Crystal record: Eu2CoC4 (Ibam)

The starting structure is that of Er2FeC4 (Ibam), with Er replaced by Eu, and Fe replaced by Co.

Method
VASP relaxed the atoms and the lattice in PBE+U, with PBE PAW potentials (C, Co, Eu), a 520 eV cutoff, Gaussian smearing of 0.1 eV, U = 6 eV on Eu f and 6×6×6 k-points along the computed cell's own vectors. The spins are collinear and spin–orbit coupling is left out, so no moment has an orbital part. An atom's moment is the part within a sphere round it, so the atoms' moments needn't add up to the cell's. In a test, a search of spin orders like the one below ended with antiparallel spins for three in four known antiferromagnets, and with parallel ones for seven in eight ferromagnets.

Computing times, on virtual CPUs of a shared server
Method | k-points | Work | Runs | Total CPU time
PBE+U (VASP) | 6×6×6 | 1 cell of 14 atoms, relaxed | 7 | 46 h
A total includes any relaxation, mostly from another method's geometry, and further runs for band edges, spin states, other properties or references, whose cells and meshes can differ.

The PBE+U formation energy is against the pure elements, each relaxed by the same method, and has no fitted corrections. In a test on known compounds, such values lay typically 0.05 eV per atom from measured enthalpies, and over 0.18 in one case of ten.

Structure
The crystal is orthorhombic (Ibam). Its 14-atom cell in POSCAR format:
Eu2CoC4
1.0
-3.8024 5.4472 2.6158
3.8024 -5.4472 2.6158
3.8024 5.4472 -2.6158
C Co Eu
8 2 4
Direct
0.5783 0.6589 0.2371
0.4217 0.3411 0.7629
0.9217 0.1589 0.0806
0.0783 0.8411 0.9194
0.6252 0.8177 0.4429
0.3748 0.1823 0.5571
0.1252 0.6823 0.8075
0.8748 0.3177 0.1925
0.25 0.25 0
0.75 0.75 0
0.8566 0.6693 0.5259
0.1434 0.3307 0.4741
0.6434 0.1693 0.8127
0.3566 0.8307 0.1873

Spin moments in μB, in the same order of atoms:
PBE+U: 0.00 0.00 0.00 0.00 −0.03 −0.03 −0.03 −0.03 −0.20 −0.20 6.68 6.68 6.68 6.68

Results
Property | Method and value
Net spin moment of the 14-atom cell | PBE+U gives 27.67 μB
Formation energy | PBE+U gives 0.041 eV/atom
Volume | PBE+U gives 15.48 Å³ per atom

In PBE+U the state given has antiparallel spins that don't cancel, and no gap or one of under 0.1 eV. Its spins started with sizes of 2.5 μB on Co and 7 μB on Eu. The crystal was first relaxed from a start with the spin of Eu opposed to those of the 3d metals, and two other patterns of signs were then tried at that geometry. The first state is the one given. The nearest other had antiparallel spins that cancel, and lay 16 meV per atom of Eu above it. An order that wasn't tried may lie lower. The relaxation kept the symmetry of the atoms and their starting spins. Any distortions of under 0.02 Å were then averaged out.

As the formation energy is positive, the crystal is unstable against its elements in this method.